Computed properties of ZnPb2I6 (C2/m)

ZnPb2I6 was derived from MgPb2I6 (C2/m) by replacing Mg by Zn.

The geometry is from r2SCAN+rVV10 (our DFT code, 500 eV cutoff) under symmetry constraints. Single-point runs followed with the hybrid HSE06 (VASP). Values from rVV10 (our DFT code) follow a separate relaxation.

Computing times, on virtual CPUs of a shared AMD EPYC server
Method | k-points | One run
r2SCAN+rVV10 (our DFT code) | 5×5×2 | 48 s on 2 CPUs
rVV10 (our DFT code) | 5×5×2 | 49 s on 1 CPU
MS0 (VASP) | 5×5×2 | not given
mBJ (VASP) | 5×5×2 | not given
HISS (our DFT code) | 3×3×1 | 70 s on 1 CPU
HSE06 (VASP) | 3×3×1 | not given
One run is the wall time to compute the 9-atom cell from scratch, at fixed geometry with those k-points, plus any analysis of its bands, orbitals and charges, which differs between methods.

A machine-learned potential finds that this structure, once disturbed, distorts and gains at least 35 meV per atom. Spin-orbit coupling is left out of the properties listed below, though the crystal holds I and Pb. The formation energy's elemental references include the I2 molecule.

The crystal is monoclinic (C2/m). Its primitive cell in extended XYZ format, in Å:
9
Lattice="-4.362 0 0 2.181 1.8893 -7.771 0 -10.5569 0.1746" pbc="T T T"
Zn 0 0 0
I -2.181 -5.893 -7.341
I 0 -2.775 -0.255
I -2.181 -6.047 -2.631
I 0 -2.62 -4.966
I -2.181 0.321 -1.983
I 0 -8.988 -5.613
Pb -2.181 -2.767 -2.621
Pb 0 -5.901 -4.975

Zn has 6 I at 2.79 to 2.97 Å; Pb has 6 I at 3.15 to 3.28 Å.

At 0 K, r2SCAN+rVV10 finds it unstable, with imaginary vibration at the zone centre (down to 50i cm⁻¹).

Property | r2SCAN+rVV10 | HSE06 | rVV10
Band gap (eV) | 2.11 | 2.59 | 1.55
Formation energy (eV/atom) | −0.922 | n/a | −0.903
Volume per atom (Å³) | 39.60 | n/a | 40.03
Bulk modulus (GPa) | n/a | n/a | 16
Harmonic-mean electron mass (m_e) | 0.471 | n/a | 0.447
Harmonic-mean hole mass (m_e) | 0.81 | n/a | 1.20

In r2SCAN+rVV10 the gap is indirect; the valence edge is mainly I p; the conduction edge is mainly Zn s and I p. mBJ in the program VASP disagrees on the harmonic-mean electron mass, giving 0.685 m_e.